Relaxed structures: Cd5HgTe6

Hydrostatic pressure was applied to Cd5HgTe6. The atoms and the lattice relaxed at each pressure.

Cd5HgTe6 (C2/m), at 1 GPa, relaxed in PBE (VASP):
{"group": "C2/m", "cell": {"a": 22.477, "b": 4.286, "c": 7.608, "beta": 108.12}, "sites": [["Cd", "2a", 0, 0, 0], ["Cd", "4i", 0.1627, 0, 0.5016], ["Cd", "4i", 0.1751, 0.5, 0.0021], ["Hg", "2d", 0, 0.5, 0.5], ["Te", "4i", 0.0771, 0.5, 0.2827], ["Te", "4i", 0.0933, 0, 0.8072], ["Te", "4i", 0.2492, 0, 0.2639]]}

Cd5HgTe6 (C2/m), at 2 GPa, relaxed in PBE (VASP):
{"group": "C2/m", "cell": {"a": 22.337, "b": 4.256, "c": 7.511, "beta": 108.1}, "sites": [["Cd", "2a", 0, 0, 0], ["Cd", "4i", 0.1628, 0, 0.5018], ["Cd", "4i", 0.1742, 0.5, 0.0034], ["Hg", "2d", 0, 0.5, 0.5], ["Te", "4i", 0.0771, 0.5, 0.2763], ["Te", "4i", 0.0929, 0, 0.7982], ["Te", "4i", 0.2485, 0, 0.2627]]}

Cd5HgTe6 (C2/m), at 3 GPa, relaxed in PBE (VASP):
{"group": "C2/m", "cell": {"a": 22.185, "b": 4.23, "c": 7.442, "beta": 108.15}, "sites": [["Cd", "2a", 0, 0, 0], ["Cd", "4i", 0.1633, 0, 0.5016], ["Cd", "4i", 0.1729, 0.5, 0.0043], ["Hg", "2d", 0, 0.5, 0.5], ["Te", "4i", 0.0776, 0.5, 0.2719], ["Te", "4i", 0.092, 0, 0.7908], ["Te", "4i", 0.2482, 0, 0.2608]]}

Cd5HgTe6 (C2/m), at 4 GPa, relaxed in PBE (VASP):
{"group": "C2/m", "cell": {"a": 22.039, "b": 4.209, "c": 7.388, "beta": 108.27}, "sites": [["Cd", "2a", 0, 0, 0], ["Cd", "4i", 0.1639, 0, 0.5014], ["Cd", "4i", 0.1716, 0.5, 0.0045], ["Hg", "2d", 0, 0.5, 0.5], ["Te", "4i", 0.0784, 0.5, 0.2688], ["Te", "4i", 0.0909, 0, 0.7848], ["Te", "4i", 0.2483, 0, 0.2589]]}
